Crystal record: As4O5 (P21/m)

As4O5 was built from As4S5 (P21/m) by replacing S by O.

Our DFT code relaxed the cell in rVV10, with our DFT code's soft PAW datasets, plane waves to 420 eV, Gaussian smearing of 0.02 eV. That geometry also served for the hybrid HISS+SOC (our DFT code). A copy was also relaxed with the hybrid HSE06+D3(BJ) (our DFT code).

Computing times, on virtual CPUs of a shared AMD EPYC server
Method | k-points | One run
rVV10 (our DFT code) | 4×3×3 | 42 s on 1 CPU
MS0 (VASP) | 4×3×3 | not given
HISS+SOC (our DFT code) | 2×2×2 | 4.6 min on 4 CPUs
HSE06+D3(BJ) (our DFT code) | 3×3×3 | 68 s on 2 CPUs
One run is the wall time to compute the 18-atom cell from scratch, at fixed geometry with those k-points, plus any analysis of its bands, orbitals and charges, which differs between methods. Semilocal runs correct the energies, forces and stresses of HSE06+D3(BJ) (our DFT code) for a coarse k-mesh, and a single run's time leaves them out.

The cell's proportions changed by 28% as it relaxed. HSE06+D3(BJ) (our DFT code): In tests on layered crystals, this functional made a layer's own lattice about 1% too small, and put the layers about 3% too close. HISS is a doubly range-separated hybrid on PBE, with exact exchange only at middle range. The HSE06+D3(BJ) k-mesh is coarse, which can put its gap about 0.05 eV off. A review of the runs doubts the band gap from HSE06+D3(BJ) (our DFT code), as this method may have relaxed the cell to another structure than the given one.

The crystal is monoclinic (P21/m). Its primitive cell in POSCAR format:
As4O5
1.0
7.0917 0 0.3053
0 7.246 0
-1.1299 0 6.0531
O As
10 8
Direct
0.7475 0.75 0.927
0.2525 0.25 0.073
0.9758 0.5561 0.2571
0.0242 0.4439 0.7429
0.0242 0.0561 0.7429
0.9758 0.9439 0.2571
0.4103 0.0546 0.745
0.5897 0.9454 0.255
0.5897 0.5546 0.255
0.4103 0.4454 0.745
0.9907 0.75 0.4612
0.0093 0.25 0.5388
0.6151 0.75 0.4529
0.3849 0.25 0.5471
0.2416 0.0196 0.9433
0.7584 0.9804 0.0567
0.7584 0.5196 0.0567
0.2416 0.4804 0.9433

Band gap (eV): rVV10 gives 1.68, HSE06+D3(BJ) gives 3.19, HISS+SOC gives 3.23
Formation energy (eV/atom): rVV10 gives −1.138, HSE06+D3(BJ) gives −1.019
Volume per atom (Å³): rVV10 gives 17.42, HSE06+D3(BJ) gives 17.43
Bulk modulus (GPa): rVV10 gives 16

In rVV10 the gap is indirect; the valence edge is mainly As p and O p; the conduction edge is mainly As p. r2SCAN+D3(BJ) in our DFT code has no result, as it relaxes the crystal to another structure.

At 0 K, rVV10 finds no imaginary vibration at the zone centre.